Relaxed structures: Bi2Sb2S3Te3

One point defect at a time was put into Bi2Sb2S3Te3: S vacancy (6-fold site); Te vacancy (6-fold site). The perfect cell has 30 atoms. Its lattice was held, and the atoms relaxed.

Bi2Sb2S3Te3 (C2/m), relaxed in r2SCAN+D3(BJ) (VASP):
{"group": "C2/m", "cell": {"a": 7.18, "b": 4.145, "c": 19.758, "beta": 96.96}, "sites": [["Bi", "4i", 0.1977, 0.5, 0.0915], ["S", "2a", 0, 0, 0], ["S", "4i", 0.1126, 0.5, 0.839], ["Sb", "4i", 0.2014, 0, 0.6038], ["Te", "2d", 0, 0.5, 0.5], ["Te", "4i", 0.1022, 0, 0.3071]]}

Bi2Sb2S3Te3 (C2/m), relaxed in rev-vdW-DF2 (VASP):
{"group": "C2/m", "cell": {"a": 7.226, "b": 4.172, "c": 19.481, "beta": 97.1}, "sites": [["Bi", "4i", 0.1976, 0.5, 0.0927], ["S", "2a", 0, 0, 0], ["S", "4i", 0.1117, 0.5, 0.8355], ["Sb", "4i", 0.2023, 0, 0.6061], ["Te", "2d", 0, 0.5, 0.5], ["Te", "4i", 0.1004, 0, 0.3024]]}

A neutral S vacancy (6-fold site) in Bi2Sb2S3Te3 (C2/m), 30-atom cell, relaxed in r2SCAN+D3(BJ) (VASP):
{"group": "C2/m", "cell": {"a": 7.18, "b": 12.436, "c": 19.758, "beta": 96.96}, "sites": [["Bi", "4i", 0.2016, 0.5, 0.0868], ["Bi", "8j", 0.1917, 0.1633, 0.0868], ["S", "4g", 0, 0.3333, 0], ["S", "4i", 0.1116, 0.5, 0.8446], ["S", "8j", 0.1168, 0.1684, 0.8446], ["Sb", "4i", 0.2013, 0, 0.6041], ["Sb", "8j", 0.2016, 0.3334, 0.6041], ["Te", "2d", 0, 0.5, 0.5], ["Te", "4h", 0, 0.167, 0.5], ["Te", "4i", 0.1017, 0, 0.3058], ["Te", "8j", 0.1023, 0.3334, 0.3071]]}

A neutral S vacancy (6-fold site) in Bi2Sb2S3Te3 (C2/m), 30-atom cell, relaxed in rev-vdW-DF2 (VASP):
{"group": "C2/m", "cell": {"a": 7.226, "b": 12.515, "c": 19.481, "beta": 97.1}, "sites": [["Bi", "4i", 0.2024, 0.5, 0.088], ["Bi", "8j", 0.1922, 0.1633, 0.088], ["S", "4g", 0, 0.3334, 0], ["S", "4i", 0.1105, 0.5, 0.8411], ["S", "8j", 0.1154, 0.1684, 0.8409], ["Sb", "4i", 0.202, 0, 0.6064], ["Sb", "8j", 0.2026, 0.3336, 0.6068], ["Te", "2d", 0, 0.5, 0.5], ["Te", "4h", 0, 0.1672, 0.5], ["Te", "4i", 0.0997, 0, 0.3002], ["Te", "8j", 0.1007, 0.3335, 0.3024]]}

A neutral Te vacancy (6-fold site) in Bi2Sb2S3Te3 (C2/m), 30-atom cell, relaxed in r2SCAN+D3(BJ) (VASP):
{"group": "C2/m", "cell": {"a": 7.18, "b": 12.436, "c": 19.758, "beta": 96.96}, "sites": [["Bi", "4i", 0.1967, 0.5, 0.0909], ["Bi", "8j", 0.1975, 0.1664, 0.0914], ["S", "2a", 0, 0, 0], ["S", "4g", 0, 0.3334, 0], ["S", "4i", 0.1124, 0.5, 0.838], ["S", "8j", 0.1129, 0.1665, 0.8395], ["Sb", "4i", 0.217, 0, 0.5995], ["Sb", "8j", 0.1924, 0.3413, 0.6], ["Te", "4h", 0, 0.1666, 0.5], ["Te", "4i", 0.0912, 0, 0.3109], ["Te", "8j", 0.109, 0.3276, 0.3107]]}

A neutral Te vacancy (6-fold site) in Bi2Sb2S3Te3 (C2/m), 30-atom cell, relaxed in rev-vdW-DF2 (VASP):
{"group": "C2/m", "cell": {"a": 7.226, "b": 12.515, "c": 19.481, "beta": 97.1}, "sites": [["Bi", "4i", 0.1965, 0.5, 0.0919], ["Bi", "8j", 0.198, 0.1662, 0.0925], ["S", "2a", 0, 0, 0], ["S", "4g", 0, 0.3335, 0], ["S", "4i", 0.1111, 0.5, 0.8337], ["S", "8j", 0.1115, 0.1666, 0.8364], ["Sb", "4i", 0.2178, 0, 0.602], ["Sb", "8j", 0.1938, 0.341, 0.6027], ["Te", "4h", 0, 0.1666, 0.5], ["Te", "4i", 0.0871, 0, 0.3062], ["Te", "8j", 0.1079, 0.3269, 0.3056]]}
